Relaxed structures: In2GaAl3As6

In In2GaAl3As6, one In atom in 8 (site 2 of 2) was replaced by B, Ge or Sn. All runs used one cell of 48 atoms, in which the atoms and the lattice relaxed.

In2GaAl3As6 (P3m1), relaxed in HISS:
{"group": "P3m1", "cell": {"a": 4.093, "c": 20.09}, "sites": [["Al", "1a", 0, 0, 0.6253], ["Al", "1b", "1/3", "2/3", 0.2859], ["Al", "1c", "2/3", "1/3", 0.9646], ["As", "1a", 0, 0, 0.0028], ["As", "1a", 0, 0, 0.5039], ["As", "1b", "1/3", "2/3", 0.1638], ["As", "1b", "1/3", "2/3", 0.6633], ["As", "1c", "2/3", "1/3", 0.324], ["As", "1c", "2/3", "1/3", 0.8432], ["Ga", "1a", 0, 0, 0.1247], ["In", "1b", "1/3", "2/3", 0.7938], ["In", "1c", "2/3", "1/3", 0.4545]]}

In2GaAl3As6 (P3m1), relaxed in HSE06:
{"group": "P3m1", "cell": {"a": 4.116, "c": 20.204}, "sites": [["Al", "1a", 0, 0, 0.6253], ["Al", "1b", "1/3", "2/3", 0.2859], ["Al", "1c", "2/3", "1/3", 0.9646], ["As", "1a", 0, 0, 0.0026], ["As", "1a", 0, 0, 0.5041], ["As", "1b", "1/3", "2/3", 0.164], ["As", "1b", "1/3", "2/3", 0.6631], ["As", "1c", "2/3", "1/3", 0.3238], ["As", "1c", "2/3", "1/3", 0.8435], ["Ga", "1a", 0, 0, 0.1248], ["In", "1b", "1/3", "2/3", 0.7938], ["In", "1c", "2/3", "1/3", 0.4545]]}

B substituting for In (site 2 of 2) in In2GaAl3As6 (P3m1), 1 in 8, relaxed in r2SCAN:
{"group": "P3m1", "cell": {"a": 8.153, "c": 19.942}, "sites": [["Al", "1a", 0, 0, 0.9657], ["Al", "1b", "1/3", "2/3", 0.6254], ["Al", "1c", "2/3", "1/3", 0.2871], ["Al", "3d", 0.1629, 0.3259, 0.2926], ["Al", "3d", 0.3225, 0.1613, 0.6179], ["Al", "3d", 0.5004, 0.0008, 0.965], ["As", "1a", 0, 0, 0.3455], ["As", "1a", 0, 0, 0.8442], ["As", "1b", "1/3", "2/3", 0.0053], ["As", "1b", "1/3", "2/3", 0.5048], ["As", "1c", "2/3", "1/3", 0.1649], ["As", "1c", "2/3", "1/3", 0.6491], ["As", "3d", 0.1642, 0.3285, 0.1688], ["As", "3d", 0.1662, 0.3324, 0.6618], ["As", "3d", 0.2861, 0.143, 0.4946], ["As", "3d", 0.3331, 0.1665, 0.0038], ["As", "3d", 0.5002, 0.0004, 0.3244], ["As", "3d", 0.5024, 0.0049, 0.8421], ["B", "1a", 0, 0, 0.4548], ["Ga", "1b", "1/3", "2/3", 0.1304], ["Ga", "3d", 0.3327, 0.1664, 0.1266], ["In", "1c", "2/3", "1/3", 0.7845], ["In", "3d", 0.1665, 0.3331, 0.7932], ["In", "3d", 0.5011, 0.0021, 0.4553]]}

B substituting for In (site 2 of 2) in In2GaAl3As6 (P3m1), 1 in 8, relaxed in PBEsol:
{"group": "P3m1", "cell": {"a": 8.139, "c": 19.888}, "sites": [["Al", "1a", 0, 0, 0.9658], ["Al", "1b", "1/3", "2/3", 0.6258], ["Al", "1c", "2/3", "1/3", 0.2875], ["Al", "3d", 0.1625, 0.3251, 0.2929], ["Al", "3d", 0.3218, 0.1609, 0.6177], ["Al", "3d", 0.5005, 0.0009, 0.9649], ["As", "1a", 0, 0, 0.3462], ["As", "1a", 0, 0, 0.8441], ["As", "1b", "1/3", "2/3", 0.0053], ["As", "1b", "1/3", "2/3", 0.5048], ["As", "1c", "2/3", "1/3", 0.165], ["As", "1c", "2/3", "1/3", 0.6479], ["As", "3d", 0.1642, 0.3284, 0.1689], ["As", "3d", 0.1662, 0.3323, 0.6621], ["As", "3d", 0.2844, 0.1422, 0.4941], ["As", "3d", 0.3332, 0.1666, 0.0039], ["As", "3d", 0.5001, 0.0002, 0.3246], ["As", "3d", 0.503, 0.006, 0.8417], ["B", "1a", 0, 0, 0.4545], ["Ga", "1b", "1/3", "2/3", 0.1308], ["Ga", "3d", 0.3328, 0.1664, 0.1268], ["In", "1c", "2/3", "1/3", 0.7831], ["In", "3d", 0.1667, 0.3333, 0.7933], ["In", "3d", 0.5012, 0.0024, 0.4555]]}

B substituting for In (site 2 of 2) in In2GaAl3As6 (P3m1), 1 in 8, relaxed in HISS:
{"group": "P3m1", "cell": {"a": 8.11, "c": 19.866}, "sites": [["Al", "1a", 0, 0, 0.9653], ["Al", "1b", "1/3", "2/3", 0.6251], ["Al", "1c", "2/3", "1/3", 0.2872], ["Al", "3d", 0.163, 0.3259, 0.2926], ["Al", "3d", 0.3228, 0.1614, 0.618], ["Al", "3d", 0.5004, 0.0007, 0.9647], ["As", "1a", 0, 0, 0.3458], ["As", "1a", 0, 0, 0.8436], ["As", "1b", "1/3", "2/3", 0.0053], ["As", "1b", "1/3", "2/3", 0.5043], ["As", "1c", "2/3", "1/3", 0.1649], ["As", "1c", "2/3", "1/3", 0.6501], ["As", "3d", 0.1643, 0.3286, 0.1686], ["As", "3d", 0.1662, 0.3324, 0.662], ["As", "3d", 0.2868, 0.1434, 0.4945], ["As", "3d", 0.3331, 0.1665, 0.0038], ["As", "3d", 0.5002, 0.0004, 0.325], ["As", "3d", 0.5021, 0.0042, 0.8417], ["B", "1a", 0, 0, 0.4549], ["Ga", "1b", "1/3", "2/3", 0.1303], ["Ga", "3d", 0.3327, 0.1663, 0.1266], ["In", "1c", "2/3", "1/3", 0.7852], ["In", "3d", 0.1665, 0.333, 0.7931], ["In", "3d", 0.501, 0.0019, 0.4554]]}

B substituting for In (site 2 of 2) in In2GaAl3As6 (P3m1), 1 in 8, relaxed in HSE06:
{"group": "P3m1", "cell": {"a": 8.156, "c": 19.969}, "sites": [["Al", "1a", 0, 0, 0.9654], ["Al", "1b", "1/3", "2/3", 0.6253], ["Al", "1c", "2/3", "1/3", 0.2873], ["Al", "3d", 0.1628, 0.3256, 0.2928], ["Al", "3d", 0.3224, 0.1612, 0.6178], ["Al", "3d", 0.5004, 0.0007, 0.9647], ["As", "1a", 0, 0, 0.346], ["As", "1a", 0, 0, 0.8438], ["As", "1b", "1/3", "2/3", 0.0052], ["As", "1b", "1/3", "2/3", 0.5046], ["As", "1c", "2/3", "1/3", 0.1651], ["As", "1c", "2/3", "1/3", 0.6493], ["As", "3d", 0.1642, 0.3284, 0.169], ["As", "3d", 0.1662, 0.3324, 0.6619], ["As", "3d", 0.2857, 0.1428, 0.4944], ["As", "3d", 0.3331, 0.1665, 0.0037], ["As", "3d", 0.5002, 0.0004, 0.3248], ["As", "3d", 0.5024, 0.0047, 0.8418], ["B", "1a", 0, 0, 0.4549], ["Ga", "1b", "1/3", "2/3", 0.1306], ["Ga", "3d", 0.3327, 0.1663, 0.1267], ["In", "1c", "2/3", "1/3", 0.7845], ["In", "3d", 0.1666, 0.3331, 0.7931], ["In", "3d", 0.501, 0.002, 0.4554]]}

Ge substituting for In (site 2 of 2) in In2GaAl3As6 (P3m1), 1 in 8, spin-polarized, relaxed in r2SCAN:
{"group": "P3m1", "cell": {"a": 8.216, "c": 20.166}, "sites": [["Al", "1a", 0, 0, 0.9654], ["Al", "1b", "1/3", "2/3", 0.6261], ["Al", "1c", "2/3", "1/3", 0.2849], ["Al", "3d", 0.1663, 0.3325, 0.2859], ["Al", "3d", 0.3307, 0.1654, 0.6247], ["Al", "3d", 0.5001, 0.0001, 0.9653], ["As", "1a", 0, 0, 0.327], ["As", "1a", 0, 0, 0.8441], ["As", "1b", "1/3", "2/3", 0.0034], ["As", "1b", "1/3", "2/3", 0.505], ["As", "1c", "2/3", "1/3", 0.1635], ["As", "1c", "2/3", "1/3", 0.6602], ["As", "3d", 0.1661, 0.3323, 0.1643], ["As", "3d", 0.1666, 0.3331, 0.6632], ["As", "3d", 0.3238, 0.1619, 0.5024], ["As", "3d", 0.3333, 0.1666, 0.0032], ["As", "3d", 0.5001, 0.0002, 0.323], ["As", "3d", 0.5005, 0.001, 0.8439], ["Ga", "1b", "1/3", "2/3", 0.1261], ["Ga", "3d", 0.3333, 0.1666, 0.1254], ["Ge", "1a", 0, 0, 0.4554], ["In", "1c", "2/3", "1/3", 0.7924], ["In", "3d", 0.0021, 0.5011, 0.4532], ["In", "3d", 0.1667, 0.3335, 0.7944]]}

Ge substituting for In (site 2 of 2) in In2GaAl3As6 (P3m1), 1 in 8, spin-polarized, relaxed in PBEsol:
{"group": "P3m1", "cell": {"a": 8.207, "c": 20.094}, "sites": [["Al", "1a", 0, 0, 0.9655], ["Al", "1b", "1/3", "2/3", 0.6264], ["Al", "1c", "2/3", "1/3", 0.2852], ["Al", "3d", 0.1661, 0.3323, 0.2864], ["Al", "3d", 0.3297, 0.1648, 0.6245], ["Al", "3d", 0.5001, 0.0002, 0.9653], ["As", "1a", 0, 0, 0.329], ["As", "1a", 0, 0, 0.8439], ["As", "1b", "1/3", "2/3", 0.0034], ["As", "1b", "1/3", "2/3", 0.5049], ["As", "1c", "2/3", "1/3", 0.1634], ["As", "1c", "2/3", "1/3", 0.6591], ["As", "3d", 0.1658, 0.3316, 0.1645], ["As", "3d", 0.1666, 0.3331, 0.6632], ["As", "3d", 0.3237, 0.1618, 0.5018], ["As", "3d", 0.3333, 0.1666, 0.0032], ["As", "3d", 0.5, 0.0001, 0.3229], ["As", "3d", 0.5008, 0.0017, 0.8435], ["Ga", "1b", "1/3", "2/3", 0.1266], ["Ga", "3d", 0.3332, 0.1666, 0.1256], ["Ge", "1a", 0, 0, 0.456], ["In", "1c", "2/3", "1/3", 0.7915], ["In", "3d", 0.0024, 0.5012, 0.453], ["In", "3d", 0.1668, 0.3336, 0.7944]]}

Sn substituting for In (site 2 of 2) in In2GaAl3As6 (P3m1), 1 in 8, relaxed in r2SCAN:
{"group": "P3m1", "cell": {"a": 8.232, "c": 20.254}, "sites": [["Al", "1a", 0, 0, 0.9651], ["Al", "1b", "1/3", "2/3", 0.6263], ["Al", "1c", "2/3", "1/3", 0.2836], ["Al", "3d", 0.0001, 0.5, 0.9652], ["Al", "3d", 0.1677, 0.3353, 0.2843], ["Al", "3d", 0.3322, 0.1661, 0.627], ["As", "1a", 0, 0, 0.3233], ["As", "1a", 0, 0, 0.8445], ["As", "1b", "1/3", "2/3", 0.0032], ["As", "1b", "1/3", "2/3", 0.5056], ["As", "1c", "2/3", "1/3", 0.1631], ["As", "1c", "2/3", "1/3", 0.6627], ["As", "3d", 0, 0.5, 0.8444], ["As", "3d", 0.1661, 0.3322, 0.1636], ["As", "3d", 0.1668, 0.3337, 0.6636], ["As", "3d", 0.3332, 0.1666, 0.0027], ["As", "3d", 0.3381, 0.1691, 0.5049], ["As", "3d", 0.5003, 0.0006, 0.3221], ["Ga", "1b", "1/3", "2/3", 0.1253], ["Ga", "3d", 0.3337, 0.1668, 0.1245], ["In", "1c", "2/3", "1/3", 0.7945], ["In", "3d", 0.005, 0.5025, 0.452], ["In", "3d", 0.1665, 0.3331, 0.7949], ["Sn", "1a", 0, 0, 0.4559]]}

Sn substituting for In (site 2 of 2) in In2GaAl3As6 (P3m1), 1 in 8, relaxed in PBEsol:
{"group": "P3m1", "cell": {"a": 8.224, "c": 20.179}, "sites": [["Al", "1a", 0, 0, 0.9653], ["Al", "1b", "1/3", "2/3", 0.6268], ["Al", "1c", "2/3", "1/3", 0.2837], ["Al", "3d", 0, 0.5, 0.9653], ["Al", "3d", 0.1676, 0.3351, 0.2845], ["Al", "3d", 0.3317, 0.1658, 0.6271], ["As", "1a", 0, 0, 0.3241], ["As", "1a", 0, 0, 0.8443], ["As", "1b", "1/3", "2/3", 0.0032], ["As", "1b", "1/3", "2/3", 0.5056], ["As", "1c", "2/3", "1/3", 0.1628], ["As", "1c", "2/3", "1/3", 0.6623], ["As", "3d", 0.1659, 0.3317, 0.1634], ["As", "3d", 0.1669, 0.3337, 0.6637], ["As", "3d", 0.3332, 0.1666, 0.0026], ["As", "3d", 0.3391, 0.1695, 0.5046], ["As", "3d", 0.5001, 0.0002, 0.844], ["As", "3d", 0.5003, 0.0006, 0.322], ["Ga", "1b", "1/3", "2/3", 0.1257], ["Ga", "3d", 0.3337, 0.1668, 0.1247], ["In", "1c", "2/3", "1/3", 0.7942], ["In", "3d", 0.0056, 0.5028, 0.4517], ["In", "3d", 0.1665, 0.3331, 0.7949], ["Sn", "1a", 0, 0, 0.4563]]}

Sn substituting for In (site 2 of 2) in In2GaAl3As6 (P3m1), 1 in 8, relaxed in HSE06:
{"group": "P3m1", "cell": {"a": 8.235, "c": 20.297}, "sites": [["Al", "1a", 0, 0, 0.9649], ["Al", "1b", "1/3", "2/3", 0.6264], ["Al", "1c", "2/3", "1/3", 0.2849], ["Al", "3d", 0.0001, 0.5001, 0.9648], ["Al", "3d", 0.1674, 0.3348, 0.2838], ["Al", "3d", 0.3338, 0.1669, 0.627], ["As", "1a", 0, 0, 0.3196], ["As", "1a", 0, 0, 0.8438], ["As", "1b", "1/3", "2/3", 0.0019], ["As", "1b", "1/3", "2/3", 0.5049], ["As", "1c", "2/3", "1/3", 0.1636], ["As", "1c", "2/3", "1/3", 0.6647], ["As", "3d", 0, 0.5, 0.8441], ["As", "3d", 0.0002, 0.5001, 0.3232], ["As", "3d", 0.1666, 0.3333, 0.6638], ["As", "3d", 0.1671, 0.3342, 0.1631], ["As", "3d", 0.3334, 0.1667, 0.0027], ["As", "3d", 0.3385, 0.1693, 0.5057], ["Ga", "1b", "1/3", "2/3", 0.1234], ["Ga", "3d", 0.333, 0.1665, 0.1247], ["In", "1c", "2/3", "1/3", 0.795], ["In", "3d", 0.0026, 0.5013, 0.4532], ["In", "3d", 0.1669, 0.3338, 0.7946], ["Sn", "1a", 0, 0, 0.4546]]}
